Relaxed structures: GeFe2O4

In GeFe2O4, the spins of the Fe atoms were started parallel, alternating in sign from one plane of Fe to the next, or absent. The atoms, the lattice and the sizes of the moments relaxed in each state.

GeFe2O4 (Fd-3m), spins ferromagnetic, relaxed in PBEsol (VASP):
{"group": "Fd-3m", "origin": 2, "cell": {"a": 8.342}, "sites": [["Fe", "16c", 0, 0, 0], ["Ge", "8b", 0.125, 0.125, 0.625], ["O", "32e", 0.0014, 0.0014, 0.7486]]}

GeFe2O4 (started in Fd-3m), spins alternating (001) planes, relaxed in PBEsol (VASP):
{"group": "I4_1/amd", "origin": 2, "cell": {"a": 5.904, "c": 8.375}, "sites": [["Fe", "8d", 0, 0, 0.5], ["Ge", "4a", 0, 0.25, 0.875], ["O", "16h", 0, 0.0052, 0.7475]]}

GeFe2O4 (Fd-3m), no spin, relaxed in PBEsol (VASP):
{"group": "Fd-3m", "origin": 2, "cell": {"a": 8.19}, "sites": [["Fe", "16c", 0, 0, 0], ["Ge", "8b", 0.125, 0.125, 0.625], ["O", "32e", 0.0137, 0.0137, 0.2363]]}
